Crystal record: PrNi9Si2 (I41/amd)

The starting structure is Materials Project mp-1190679.

Method
VASP relaxed the atoms and the lattice in PBE, with PBE PAW potentials (Si, Ni_pv, Pr_3), a 520 eV cutoff, Gaussian smearing of 0.1 eV and 5×5×5 k-points along the computed cell's own vectors. The spins are collinear and spin–orbit coupling is left out, so no moment has an orbital part. An atom's moment is the part within a sphere round it, so the atoms' moments needn't add up to the cell's.

Computing times, on virtual CPUs of a shared server
Method | k-points | Work | Runs | Total CPU time
PBE (VASP) | 5×5×5 | 1 cell of 24 atoms, relaxed | 2 | 1.7 h
A total includes any relaxation, mostly from another method's geometry, and further runs for band edges, spin states, other properties or references, whose cells and meshes can differ.

The 4f electrons of Pr are frozen in the core, as in Pr³⁺, so no computed moment includes theirs. By Hund's rules the free ion has 3.2 μB, from spin and orbit together, and a crystal's field can lower that. The PBE formation energy is against the pure elements, each relaxed by the same method, and has no fitted corrections. In a test on known compounds, such values lay typically 0.05 eV per atom from measured enthalpies, and over 0.18 in one case of ten. It doesn't show whether the crystal is stable against other compounds.

Structure
The crystal is tetragonal (I41/amd). Its 24-atom cell in extended XYZ format, in Å:
24
Lattice="-4.91 4.91 3.1053 4.91 -4.91 3.1053 4.91 4.91 -3.1053" pbc="T T T"
Si 0 2.455 0.776
Si 2.455 4.91 2.329
Si -2.455 4.91 2.329
Si 0 7.365 0.776
Ni 0 0 0
Ni 0 4.91 1.553
Ni 2.001 3.687 0.394
Ni 2.909 -1.223 3.5
Ni 3.687 -2.909 1.947
Ni 6.133 -2.909 1.947
Ni 2.001 6.133 0.394
Ni 2.909 1.223 3.5
Ni 3.687 2.909 1.947
Ni 6.133 2.909 1.947
Ni 7.819 1.223 1.158
Ni 2.001 1.223 1.158
Ni 1.223 2.909 2.711
Ni -1.223 2.909 2.711
Ni 7.819 -1.223 1.158
Ni 2.001 -1.223 1.158
Ni 6.133 2.001 -0.394
Ni 3.687 2.001 -0.394
Pr 4.91 0 1.553
Pr 0 0 3.105

Spin moments in μB, without the 4f electrons of Pr, in the same order of atoms:
PBE: 0.00 0.00 0.00 0.00 0.00 0.00 0.00 0.00 0.00 0.00 0.00 0.00 0.00 0.00 0.00 0.00 0.00 0.00 0.00 0.00 0.00 0.00 0.00 0.00

Results
Property | Method and value
Net spin moment of the 24-atom cell, without the 4f electrons of Pr | PBE gives 0.00 μB
Formation energy | PBE gives −0.458 eV/atom
Volume | PBE gives 12.48 Å³ per atom

In PBE the state given has no atom with a moment of 0.1 μB or more, and no gap or one of under 0.1 eV. Its spins started with sizes of 1.5 μB on Ni. The crystal was relaxed from a start with parallel spins. No antiparallel start was tried, and one might keep its moments. The relaxation kept the symmetry of the atoms and their starting spins. Any distortions of under 0.02 Å were then averaged out.